Relaxed structures: In2AlSb3

In In2AlSb3, one Sb atom in 15 (next to 4 In) was replaced by S or Te. All runs used one cell of 30 atoms, in which the atoms and the lattice relaxed.

In2AlSb3 (I-4m2), relaxed in AM05 (SIESTA):
{"group": "I-4m2", "cell": {"a": 4.536, "c": 19.316}, "sites": [["Al", "2c", 0, 0.5, 0.25], ["In", "4f", 0, 0.5, 0.5865], ["Sb", "2a", 0, 0, 0], ["Sb", "4e", 0, 0, 0.3261]]}

S substituting for Sb (next to 4 In) in In2AlSb3 (I-4m2), 1 in 15, relaxed in r2SCAN (VASP):
{"group": "I-4", "cell": {"a": 10.111, "c": 19.338}, "sites": [["Al", "2d", 0, 0.5, 0.75], ["Al", "8g", 0.1031, 0.201, 0.2516], ["In", "4f", 0, 0.5, 0.0857], ["In", "8g", 0.0941, 0.2032, 0.5867], ["In", "8g", 0.0959, 0.1893, 0.9163], ["S", "2a", 0, 0, 0], ["Sb", "4e", 0, 0, 0.3265], ["Sb", "8g", 0.0952, 0.7019, 0.1729], ["Sb", "8g", 0.0987, 0.7018, 0.8269], ["Sb", "8g", 0.1082, 0.6999, 0.499]]}

S substituting for Sb (next to 4 In) in In2AlSb3 (I-4m2), 1 in 15, relaxed in PBE (VASP):
{"group": "I-4", "cell": {"a": 10.212, "c": 19.551}, "sites": [["Al", "2d", 0, 0.5, 0.75], ["Al", "8g", 0.1032, 0.201, 0.2516], ["In", "4f", 0, 0.5, 0.086], ["In", "8g", 0.0939, 0.2032, 0.5871], ["In", "8g", 0.0962, 0.1897, 0.9163], ["S", "2a", 0, 0, 0], ["Sb", "4e", 0, 0, 0.326], ["Sb", "8g", 0.0951, 0.7019, 0.1732], ["Sb", "8g", 0.0987, 0.7017, 0.8267], ["Sb", "8g", 0.1079, 0.7002, 0.4987]]}

S substituting for Sb (next to 4 In) in In2AlSb3 (I-4m2), 1 in 15, relaxed in AM05 (SIESTA):
{"group": "I-4", "cell": {"a": 10.114, "c": 19.342}, "sites": [["Al", "2d", 0, 0.5, 0.75], ["Al", "8g", 0.1031, 0.201, 0.2516], ["In", "4f", 0, 0.5, 0.0858], ["In", "8g", 0.0943, 0.2029, 0.5869], ["In", "8g", 0.0963, 0.1903, 0.916], ["S", "2a", 0, 0, 0], ["Sb", "4e", 0, 0, 0.3262], ["Sb", "8g", 0.0952, 0.7017, 0.1731], ["Sb", "8g", 0.099, 0.7016, 0.8267], ["Sb", "8g", 0.1075, 0.7002, 0.4989]]}

Te substituting for Sb (next to 4 In) in In2AlSb3 (I-4m2), 1 in 15, relaxed in r2SCAN (VASP):
{"group": "I-4", "cell": {"a": 10.193, "c": 19.463}, "sites": [["Al", "2d", 0, 0.5, 0.75], ["Al", "8g", 0.1, 0.1998, 0.2508], ["In", "4f", 0, 0.5, 0.086], ["In", "8g", 0.0977, 0.2006, 0.5866], ["In", "8g", 0.1035, 0.2068, 0.91], ["Sb", "4e", 0, 0, 0.3264], ["Sb", "8g", 0.0979, 0.6986, 0.1743], ["Sb", "8g", 0.1011, 0.7008, 0.499], ["Sb", "8g", 0.102, 0.6997, 0.8256], ["Te", "2a", 0, 0, 0]]}

Te substituting for Sb (next to 4 In) in In2AlSb3 (I-4m2), 1 in 15, relaxed in PBE (VASP):
{"group": "I-4", "cell": {"a": 10.291, "c": 19.676}, "sites": [["Al", "2d", 0, 0.5, 0.75], ["Al", "8g", 0.1001, 0.1997, 0.2508], ["In", "4f", 0, 0.5, 0.0862], ["In", "8g", 0.0976, 0.2007, 0.5868], ["In", "8g", 0.1036, 0.2068, 0.91], ["Sb", "4e", 0, 0, 0.3261], ["Sb", "8g", 0.0978, 0.6985, 0.1746], ["Sb", "8g", 0.1011, 0.7009, 0.499], ["Sb", "8g", 0.102, 0.6996, 0.8253], ["Te", "2a", 0, 0, 0]]}

Te substituting for Sb (next to 4 In) in In2AlSb3 (I-4m2), 1 in 15, relaxed in AM05 (SIESTA):
{"group": "I-4", "cell": {"a": 10.189, "c": 19.46}, "sites": [["Al", "2d", 0, 0.5, 0.75], ["Al", "8g", 0.1001, 0.1997, 0.2508], ["In", "4f", 0, 0.5, 0.0861], ["In", "8g", 0.0975, 0.2007, 0.5867], ["In", "8g", 0.1035, 0.2067, 0.91], ["Sb", "4e", 0, 0, 0.3264], ["Sb", "8g", 0.0978, 0.6984, 0.1744], ["Sb", "8g", 0.1011, 0.7009, 0.4989], ["Sb", "8g", 0.1021, 0.6996, 0.8254], ["Te", "2a", 0, 0, 0]]}
